Relaxed structures: HfZrTi2O8

In HfZrTi2O8, every Ti atom was replaced by Si, Ge or Nb. Each began in the structure of HfZrTi2O8, and the atoms and the lattice relaxed within its symmetry.

HfZrSi2O8 (Pmm2), unstable to distortion according to a learned potential, relaxed in PBEsol (VASP):
{"group": "Pmm2", "cell": {"a": 3.798, "b": 4.809, "c": 6.254}, "sites": [["Hf", "1a", 0, 0, 0.4826], ["O", "2g", 0, 0.24, 0.7799], ["O", "2g", 0, 0.2539, 0.2228], ["O", "2h", 0.5, 0.2456, 0.0287], ["O", "2h", 0.5, 0.2571, 0.4682], ["Si", "1a", 0, 0, 0.0115], ["Si", "1d", 0.5, 0.5, 0.2394], ["Zr", "1d", 0.5, 0.5, 0.7671]]}

HfZrGe2O8 (Pmm2), unstable to distortion according to a learned potential, relaxed in PBEsol (VASP):
{"group": "Pmm2", "cell": {"a": 3.46, "b": 4.925, "c": 7.012}, "sites": [["Ge", "1a", 0, 0, 0.016], ["Ge", "1d", 0.5, 0.5, 0.2373], ["Hf", "1a", 0, 0, 0.4998], ["O", "2g", 0, 0.2405, 0.7577], ["O", "2g", 0, 0.2563, 0.2419], ["O", "2h", 0.5, 0.2431, 0.01], ["O", "2h", 0.5, 0.2566, 0.4891], ["Zr", "1d", 0.5, 0.5, 0.7494]]}

HfZrNb2O8 (Pmm2), unstable to distortion according to a learned potential, relaxed in PBEsol (VASP):
{"group": "Pmm2", "cell": {"a": 3.543, "b": 4.986, "c": 7.064}, "sites": [["Hf", "1a", 0, 0, 0.4993], ["Nb", "1a", 0, 0, 0.0044], ["Nb", "1d", 0.5, 0.5, 0.2453], ["O", "2g", 0, 0.2458, 0.7518], ["O", "2g", 0, 0.254, 0.2479], ["O", "2h", 0.5, 0.2444, 0.0047], ["O", "2h", 0.5, 0.2504, 0.4961], ["Zr", "1d", 0.5, 0.5, 0.7499]]}

HfZrSi2O8 (Pmm2), held on the lattice of HfZrTi2O8, relaxed in PBEsol (VASP):
{"group": "Pmm2", "cell": {"a": 3.513, "b": 4.92, "c": 6.896}, "sites": [["Hf", "1a", 0, 0, 0.4949], ["O", "2g", 0, 0.2381, 0.7637], ["O", "2g", 0, 0.2556, 0.2328], ["O", "2h", 0.5, 0.2433, 0.02], ["O", "2h", 0.5, 0.2612, 0.4769], ["Si", "1a", 0, 0, 0.0304], ["Si", "1d", 0.5, 0.5, 0.2322], ["Zr", "1d", 0.5, 0.5, 0.7557]]}
